Magnetic moments of Eu3Co6Al2 (Im-3m)

The starting structure is that of Er3Ni6Al2 (Im-3m), with Er replaced by Eu, and Ni replaced by Co.

VASP relaxed the atoms and the lattice in PBE+U, with PBE PAW potentials (Al, Co, Eu), a 520 eV cutoff, Gaussian smearing of 0.1 eV, U = 6 eV on Eu f and 4×4×4 k-points along the computed cell's own vectors. The spins are collinear and spin–orbit coupling is left out, so no moment has an orbital part. An atom's moment is the part within a sphere round it, so the atoms' moments needn't add up to the cell's. In a test, such moments on V to Ni lay typically 0.2 to 0.4 μB from measured ordered moments. In a test, a search of spin orders like the one below ended with antiparallel spins for three in four known antiferromagnets, and with parallel ones for seven in eight ferromagnets.

Computing times, on virtual CPUs of a shared Intel Xeon server
Method | k-points | Work | Runs | Total CPU time
PBE+U (VASP) | 4×4×4 | 1 cell of 22 atoms, relaxed | 4 | 15 h
A total includes any relaxation, mostly from another method's geometry, and further runs for band edges, spin states, other properties or references, whose cells and meshes can differ.

The PBE+U formation energy is against the pure elements, each relaxed by the same method, and has no fitted corrections. In a test on known compounds, such values lay typically 0.05 eV per atom from measured enthalpies, and over 0.18 in one case of ten. It doesn't show whether the crystal is stable against other compounds.

The crystal is cubic (Im-3m). Its 22-atom cell in JSON:
{"lattice_angstrom": [[-4.543, 4.543, 4.543], [4.543, -4.543, 4.543], [4.543, 4.543, -4.543]], "species": ["Al", "Al", "Al", "Al", "Co", "Co", "Co", "Co", "Co", "Co", "Co", "Co", "Co", "Co", "Co", "Co", "Eu", "Eu", "Eu", "Eu", "Eu", "Eu"], "fractional": [[0.5, 0.5, 0.5], [0.0, 0.0, 0.5], [0.5, 0.0, 0.0], [0.0, 0.5, 0.0], [0.6636, 0.0, 0.3364], [0.3364, 0.3364, 0.6728], [0.6728, 0.3364, 0.3364], [0.0, 0.3364, 0.6636], [0.0, 0.6636, 0.3364], [0.3364, 0.6728, 0.3364], [0.6636, 0.6636, 0.3272], [0.6636, 0.3272, 0.6636], [0.3272, 0.6636, 0.6636], [0.6636, 0.3364, 0.0], [0.3364, 0.0, 0.6636], [0.3364, 0.6636, 0.0], [0.2827, 0.2827, 0.0], [0.7173, 0.7173, 0.0], [0.2827, 0.0, 0.2827], [0.7173, 0.0, 0.7173], [0.0, 0.7173, 0.7173], [0.0, 0.2827, 0.2827]]}

Spin moments in μB, in the same order of atoms:
PBE+U: 0.05 0.05 0.05 0.05 −1.23 −1.23 −1.23 −1.23 −1.23 −1.23 −1.23 −1.23 −1.23 −1.23 −1.23 −1.23 6.80 6.80 6.80 6.80 6.80 6.80

Net spin moment of the 22-atom cell: PBE+U gives 30.86 μB
Formation energy: PBE+U gives 0.017 eV/atom
Volume: PBE+U gives 17.05 Å³ per atom

In PBE+U the state given has antiparallel spins that don't cancel, and no gap or one of under 0.1 eV. Its spins started with sizes of 2.5 μB on Co and 7 μB on Eu. The crystal was first relaxed from a start with the spin of Eu opposed to those of the 3d metals, and one other pattern of signs was then tried at that geometry. The first state is the one given. The other had parallel spins, with a net moment of 55.44 μB for this cell, and lay 47 meV per atom of Co or Eu above it. An order that wasn't tried may lie lower. The relaxation kept the symmetry of the atoms and their starting spins. Any distortions of under 0.02 Å were then averaged out.